Orthorhombic NbV3C4 from first principles

NbV3C4 was built from TiSi3C4 (Pmm2; itself made from SiC by substitution) by replacing Si by V, then replacing Ti by Nb.

r2SCAN: meta-GGA DFT (our DFT code), gave the structure
HSE06: hybrid DFT (our DFT code), relaxed for itself
PBEsol: plane-wave DFT (our DFT code), relaxed for itself

Computing times, on virtual CPUs of a shared AMD EPYC server
Method | k-points | One run
r2SCAN (our DFT code) | 11×6×8 | 70 s on 1 CPU
PBEsol (our DFT code) | 11×6×8 | 42 s on 1 CPU
v2-sregTM (VASP) | 11×6×8 | not given
r2SCAN+rVV10 (VASP) | 11×6×8 | not given
HSE06 (our DFT code) | 9×5×7 | 61 s on 4 CPUs
One run is the wall time to compute the 8-atom cell from scratch, at fixed geometry with those k-points, plus any analysis of its bands, orbitals and charges, which differs between methods.

The formation energy's elemental references include diamond-cubic C. HSE06 tends to make a metal's bands too wide and its moments too large, so a GGA is often nearer to measurement. The density of states is a broadened average over interpolated bands, and can be 20% or more from the value at the Fermi level itself.

data_NbV3C4
_symmetry_space_group_name_H-M 'Pmm2'
_symmetry_Int_Tables_number 25
_cell_length_a 3.246
_cell_length_b 6.49
_cell_length_c 4.554
_cell_angle_alpha 90
_cell_angle_beta 90
_cell_angle_gamma 90
loop_
_atom_site_label
_atom_site_fract_x
_atom_site_fract_y
_atom_site_fract_z
C1 0 0.2632 0.9899
C2 0.5 0.5 0.4905
C3 0.5 0 0.5307
V1 0.5 0.2595 0.7498
V2 0 0.5 0.2496
Nb1 0 0 0.2497

Property | r2SCAN | HSE06 | PBEsol
Formation energy (eV/atom) | −0.058 | 0.005 | 0.121
Volume per atom (Å³) | 11.99 | 11.75 | 11.77
Bulk modulus (GPa) | n/a | n/a | 218
Density of states at E_F (states/eV per atom) | 0.62 | 0.39 | 0.69
Shear modulus (GPa) | n/a | n/a | 63
Debye temperature from elasticity (K) | n/a | n/a | 513

It has no band gap in r2SCAN, and the states at the Fermi level are mainly V d. It has none in HSE06 either. The tight-binding model GFN1-xTB has no result, as its cell changes shape by over a third as it relaxes.

At 0 K, r2SCAN finds no imaginary vibration at the zone centre.